Relaxed structures: Fe2OS

In Fe2OS, every Fe atom was replaced by Cr or Cu. Each began in the structure of Fe2OS, and the atoms and the lattice relaxed within its symmetry.

Cu2OS (P21/m), held on the lattice of Fe2OS, relaxed in PBEsol (VASP):
{"group": "P2_1/m", "cell": {"a": 5.31, "b": 2.993, "c": 6.017, "beta": 107.59}, "sites": [["Cu", "2e", 0.2171, 0.75, 0.4859], ["Cu", "2e", 0.2172, 0.25, 0.9863], ["O", "2e", 0.0006, 0.25, 0.2498], ["S", "2e", 0.4994, 0.25, 0.75]]}
